Crystal record: Ti3W4Cu (C2)

This crystal was derived from Ti3W4Mo (C2; itself made from W by substitution) by replacing Mo by Cu.

Method
VASP relaxed the cell in r2SCAN, with PBE PAW potentials (Ti_sv, Cu, W_sv), a 500 eV cutoff, Gaussian smearing of 0.1 eV. A copy was also relaxed with PBEsol (GPAW) and the machine-learned potential PET-OMAD-S.

Computing times, on virtual CPUs of a shared Intel Xeon server
Method | k-points | One run
r2SCAN (VASP) | 6×6×14 | not given
r2SCAN (GPAW) | 6×6×14 | 5.6 min on 8 CPUs
PBEsol (GPAW) | 6×6×14 | 3 min on 8 CPUs
PET-OMAD-S | n/a | under 1 s on 1 CPU
One run is the wall time to compute the 8-atom cell from scratch, at fixed geometry with those k-points, plus any analysis of its bands, orbitals and charges, which differs between methods.

The density of states is a broadened average over interpolated bands, and can be 20% or more from the value at the Fermi level itself.

Structure
The crystal is monoclinic (C2). Its primitive cell in POSCAR format:
Ti3W4Cu
1.0
-0.9298 -4.4041 -5.2128
-0.9298 4.4041 -5.2128
2.7277 0 0.0068
Ti Cu W
3 1 4
Direct
0.6212 0.3788 0.5
0.5072 0.7563 0.2216
0.2437 0.4928 0.7784
0.1266 0.8734 0.5
0.7532 0.0021 0.7704
0.374 0.1239 0.9934
0.9979 0.2468 0.2296
0.8761 0.626 0.0066

Properties
Property | r2SCAN | PBEsol | PET-OMAD-S
Formation energy (eV/atom) | 0.084 | 0.062 | 0.069
Volume per atom (Å³) | 15.65 | 15.29 | 15.27
Bulk modulus (GPa) | n/a | n/a | 188
Density of states at E_F (states/eV per atom) | 0.91 | 0.95 | n/a

It has no band gap in r2SCAN, and the states at the Fermi level are mainly Ti d and W d.

Stability
At 0 K, PET-OMAD-S finds no imaginary vibration in a supercell of 32 atoms. In r2SCAN it is unstable against its elements.